Relaxed structures: ScRhZn4

One point defect at a time was put into ScRhZn4: Sc vacancy; Rh-on-Zn antisite; B interstitial. The perfect cell has 24 atoms. Its lattice was held, and the atoms relaxed.

ScRhZn4 (F-43m), relaxed in r2SCAN+SOC (our DFT code):
{"group": "F-43m", "cell": {"a": 7.006}, "sites": [["Rh", "4d", 0.25, 0.25, 0.75], ["Sc", "4a", 0, 0, 0], ["Zn", "16e", 0.1243, 0.1243, 0.3757]]}

ScRhZn4 (F-43m), relaxed in LDA (SIESTA):
{"group": "F-43m", "cell": {"a": 6.876}, "sites": [["Rh", "4d", 0.25, 0.25, 0.75], ["Sc", "4a", 0, 0, 0], ["Zn", "16e", 0.1245, 0.1245, 0.3755]]}

A neutral Sc vacancy in ScRhZn4 (F-43m), 24-atom cell, relaxed in r2SCAN (our DFT code):
{"group": "P-43m", "cell": {"a": 7.007}, "sites": [["Rh", "4e", 0.2607, 0.2607, 0.7393], ["Sc", "3c", 0, 0.5, 0.5], ["Zn", "4e", 0.3744, 0.3744, 0.3744], ["Zn", "12i", 0.1204, 0.1204, 0.3689]]}

A neutral Sc vacancy in ScRhZn4 (F-43m), 24-atom cell, relaxed in PBEsol (our DFT code):
{"group": "P-43m", "cell": {"a": 6.968}, "sites": [["Rh", "4e", 0.2603, 0.2603, 0.7397], ["Sc", "3c", 0, 0.5, 0.5], ["Zn", "4e", 0.3744, 0.3744, 0.3744], ["Zn", "12i", 0.1205, 0.1205, 0.369]]}

A neutral Sc vacancy in ScRhZn4 (F-43m), 24-atom cell, relaxed in r2SCAN+SOC (our DFT code):
{"group": "P-43m", "cell": {"a": 7.006}, "sites": [["Rh", "4e", 0.2607, 0.2607, 0.7393], ["Sc", "3c", 0, 0.5, 0.5], ["Zn", "4e", 0.3744, 0.3744, 0.3744], ["Zn", "12i", 0.1204, 0.1204, 0.3689]]}

A neutral Sc vacancy in ScRhZn4 (F-43m), 24-atom cell, relaxed in LDA (SIESTA):
{"group": "P-43m", "cell": {"a": 6.876}, "sites": [["Rh", "4e", 0.2593, 0.2593, 0.7407], ["Sc", "3c", 0, 0.5, 0.5], ["Zn", "4e", 0.3745, 0.3745, 0.3745], ["Zn", "12i", 0.1214, 0.1214, 0.3704]]}

A neutral Rh-on-Zn antisite in ScRhZn4 (F-43m), 24-atom cell, relaxed in r2SCAN (our DFT code):
{"group": "R3m", "cell": {"a": 9.91, "c": 12.137}, "sites": [["Rh", "3a", 0, 0, 0.2434], ["Rh", "3a", 0, 0, 0.6249], ["Rh", "9b", 0.1741, 0.3482, 0.5837], ["Sc", "3a", 0, 0, 0.0022], ["Sc", "9b", 0.1733, 0.3465, 0.3319], ["Zn", "9b", 0.0839, 0.1679, 0.7941], ["Zn", "9b", 0.1648, 0.0824, 0.457], ["Zn", "9b", 0.1678, 0.3357, 0.9582], ["Zn", "18c", 0.0831, 0.4158, 0.7925]]}

A neutral Rh-on-Zn antisite in ScRhZn4 (F-43m), 24-atom cell, relaxed in PBEsol (our DFT code):
{"group": "R3m", "cell": {"a": 9.855, "c": 12.069}, "sites": [["Rh", "3a", 0, 0, 0.2434], ["Rh", "3a", 0, 0, 0.6249], ["Rh", "9b", 0.1734, 0.3468, 0.5839], ["Sc", "3a", 0, 0, 0.0024], ["Sc", "9b", 0.1732, 0.3465, 0.3319], ["Zn", "9b", 0.0839, 0.1678, 0.7943], ["Zn", "9b", 0.165, 0.0825, 0.4568], ["Zn", "9b", 0.1679, 0.3358, 0.9582], ["Zn", "18c", 0.0831, 0.4158, 0.7924]]}

A neutral Rh-on-Zn antisite in ScRhZn4 (F-43m), 24-atom cell, relaxed in r2SCAN+SOC (our DFT code):
{"group": "R3m", "cell": {"a": 9.908, "c": 12.135}, "sites": [["Rh", "3a", 0, 0, 0.2434], ["Rh", "3a", 0, 0, 0.6249], ["Rh", "9b", 0.174, 0.3481, 0.5837], ["Sc", "3a", 0, 0, 0.0022], ["Sc", "9b", 0.1733, 0.3465, 0.3319], ["Zn", "9b", 0.084, 0.1679, 0.7941], ["Zn", "9b", 0.1649, 0.0824, 0.4569], ["Zn", "9b", 0.1678, 0.3357, 0.9582], ["Zn", "18c", 0.0831, 0.4158, 0.7925]]}

A neutral Rh-on-Zn antisite in ScRhZn4 (F-43m), 24-atom cell, relaxed in LDA (SIESTA):
{"group": "R3m", "cell": {"a": 9.724, "c": 11.91}, "sites": [["Rh", "3a", 0, 0, 0.2444], ["Rh", "3a", 0, 0, 0.6251], ["Rh", "9b", 0.1723, 0.3446, 0.5836], ["Sc", "3a", 0, 0, 0.0024], ["Sc", "9b", 0.1728, 0.3456, 0.3321], ["Zn", "9b", 0.0839, 0.1679, 0.7946], ["Zn", "9b", 0.1654, 0.0827, 0.4565], ["Zn", "9b", 0.1677, 0.3355, 0.9582], ["Zn", "18c", 0.0832, 0.4161, 0.7921]]}

A neutral B interstitial in ScRhZn4 (F-43m), 24-atom cell, relaxed in r2SCAN (our DFT code):
25
Lattice="0 7.0072 0 0 0 7.0072 7.0072 0 0" pbc="T T T"
Sc 3.626 3.546 0.001
Zn 6.33 4.807 0.677
Zn 1.007 2.845 0.837
Zn 2.596 0.914 0.888
Zn 4.326 6.165 0.906
B 5.844 2.945 1.163
Rh 1.846 5.342 1.741
Rh 5.001 1.433 2.006
Zn 0.827 0.922 2.623
Zn 4.434 4.331 2.573
Zn 2.61 2.634 2.67
Zn 6.101 6.165 2.681
Sc 7.006 3.546 3.381
Sc 3.428 6.976 3.579
Zn 2.684 4.427 4.323
Zn 6.119 0.914 4.412
Zn 4.337 2.634 4.397
Zn 0.858 6.179 4.364
Rh 1.763 1.802 5.244
Rh 5.267 5.342 5.161
Zn 6.171 2.845 6
Zn 0.992 4.412 6.015
Zn 2.643 6.179 6.149
Zn 4.384 0.922 6.18
Sc 0.022 0.233 6.985

A neutral B interstitial in ScRhZn4 (F-43m), 24-atom cell, relaxed in PBEsol (our DFT code):
25
Lattice="0 6.9683 0 0 0 6.9683 6.9683 0 0" pbc="T T T"
Sc 3.608 3.523 0.002
Zn 6.304 4.792 0.664
Zn 1.003 2.833 0.834
Zn 2.576 0.909 0.882
Zn 4.297 6.124 0.903
B 5.813 2.933 1.155
Rh 1.833 5.314 1.732
Rh 4.967 1.423 2.002
Zn 4.419 4.293 2.55
Zn 0.815 0.919 2.605
Zn 2.591 2.618 2.659
Zn 6.065 6.124 2.671
Sc 6.966 3.523 3.36
Sc 3.409 6.94 3.559
Zn 2.677 4.411 4.292
Zn 0.855 6.146 4.342
Zn 6.087 0.909 4.392
Zn 4.309 2.618 4.377
Rh 5.236 5.314 5.136
Rh 1.754 1.789 5.214
Zn 6.134 2.833 5.966
Zn 0.995 4.377 5.973
Zn 2.627 6.146 6.113
Zn 4.364 0.919 6.153
Sc 0.018 0.244 6.95

A neutral B interstitial in ScRhZn4 (F-43m), 24-atom cell, relaxed in r2SCAN+SOC (our DFT code):
25
Lattice="0 7.006 0 0 0 7.006 7.006 0 0" pbc="T T T"
Sc 3.626 3.545 0.001
Zn 6.329 4.805 0.677
Zn 1.007 2.844 0.836
Zn 2.596 0.913 0.889
Zn 4.326 6.164 0.906
B 5.844 2.944 1.162
Rh 1.846 5.34 1.74
Rh 5.001 1.433 2.005
Zn 0.827 0.922 2.623
Zn 4.433 4.331 2.573
Zn 2.609 2.634 2.67
Zn 6.1 6.164 2.68
Sc 7.005 3.545 3.38
Sc 3.427 6.975 3.579
Zn 2.683 4.426 4.323
Zn 6.117 0.913 4.41
Zn 4.336 2.634 4.397
Zn 0.858 6.178 4.364
Rh 1.763 1.802 5.243
Rh 5.266 5.34 5.16
Zn 6.17 2.844 5.999
Zn 0.991 4.412 6.015
Zn 2.643 6.178 6.148
Zn 4.383 0.922 6.179
Sc 0.021 0.233 6.985

A neutral B interstitial in ScRhZn4 (F-43m), 24-atom cell, relaxed in LDA (SIESTA):
25
Lattice="0 6.8762 0 0 0 6.8762 6.8762 0 0" pbc="T T T"
Zn 6.217 4.726 0.659
Zn 0.974 2.774 0.823
Zn 2.54 0.896 0.864
Zn 4.243 6.039 0.882
B 5.721 2.911 1.155
Rh 1.802 5.238 1.711
Rh 4.905 1.394 1.971
Zn 4.359 4.245 2.517
Zn 0.801 0.915 2.563
Zn 2.558 2.591 2.616
Zn 5.994 6.039 2.633
Sc 0.003 3.481 3.332
Sc 3.367 6.854 3.509
Zn 2.641 4.358 4.235
Zn 6.012 0.896 4.336
Zn 4.26 2.591 4.318
Zn 0.857 6.07 4.278
Rh 1.733 1.768 5.143
Rh 5.165 5.238 5.074
Zn 6.053 2.774 5.903
Zn 0.975 4.325 5.901
Zn 2.598 6.07 6.019
Zn 4.313 0.915 6.076
Sc 0.023 0.221 6.853
Sc 3.544 3.481 6.873
